ScTiZr6 (P-6m2)

This crystal was derived from ScHfZr6 (P-6m2) by replacing Hf by Ti.

Structure relaxed by r2SCAN in the program VASP. Also run on that structure: RPA@r2SCAN (VASP). Relaxed separately: PBEsol (VASP) and the machine-learned potential PET-OMat-S.

Computing times, on virtual CPUs of a shared Intel Xeon server
Method | k-points | One run
r2SCAN (VASP) | 6×6×7 | not given
r2SCAN (GPAW) | 6×6×7 | 11 min on 2 CPUs
PBEsol (VASP) | 6×6×7 | not given
RPA@r2SCAN (VASP) | n/a | not given
PET-OMat-S | n/a | under 1 s on 1 CPU
PBEsol+DMFT (w2dynamics) | 6×6×6 | not given
One run is the wall time to compute the 8-atom cell from scratch, at fixed geometry with those k-points, plus any analysis of its bands, orbitals and charges, which differs between methods. The RPA's time for a cell covers about twenty starts of its program, on the primitive cell and several k-meshes, which count as one run. DMFT's k-points and times are for primitive cells, which can have fewer atoms, and one run covers its bands and all the iterations of its loop.

The RPA's numerical error is about 5 meV per atom in a crystal with a clear gap and 15 in one without, or at times three times that, so it doesn't resolve smaller differences. The density of states is a broadened average over interpolated bands, and can be 20% or more from the value at the Fermi level itself.

The crystal is hexagonal (P-6m2). Its primitive cell in JSON:
{"lattice_angstrom": [[6.4362, 0.0, 0.0], [-3.2181, 5.5739, 0.0], [0.0, 0.0, 5.0693]], "species": ["Sc", "Zr", "Zr", "Zr", "Zr", "Zr", "Zr", "Ti"], "fractional": [[0.0, 0.0, 0.0], [0.4958, 0.5042, 0.0], [0.0083, 0.5042, 0.0], [0.4958, 0.9917, 0.0], [0.8333, 0.1667, 0.5], [0.3334, 0.1667, 0.5], [0.8333, 0.6666, 0.5], [0.3333, 0.6667, 0.5]]}

At 0 K, PET-OMat-S finds no imaginary vibration in a supercell of 64 atoms.

Property | r2SCAN | PBEsol | RPA@r2SCAN | PET-OMat-S
Formation energy (eV/atom) | 0.002 | 0.002 | 0.003 | 0.009
Volume per atom (Å³) | 22.73 | 21.74 | n/a | 22.61
Bulk modulus (GPa) | n/a | n/a | n/a | 87
Density of states at E_F (states/eV per atom) | 0.72 | 0.81 | n/a | n/a

It has no band gap in r2SCAN, and the states at the Fermi level are mainly Zr d and Ti d. Dynamical mean-field theory (PBEsol+DMFT in w2dynamics; U = 3.7 eV and J = 0.57 eV on Ti d) describes the paramagnet at 600 K. Such results depend on U and J. The paramagnet is a Fermi liquid. It has a mass enhancement of 1.0 and no large unscreened d moment.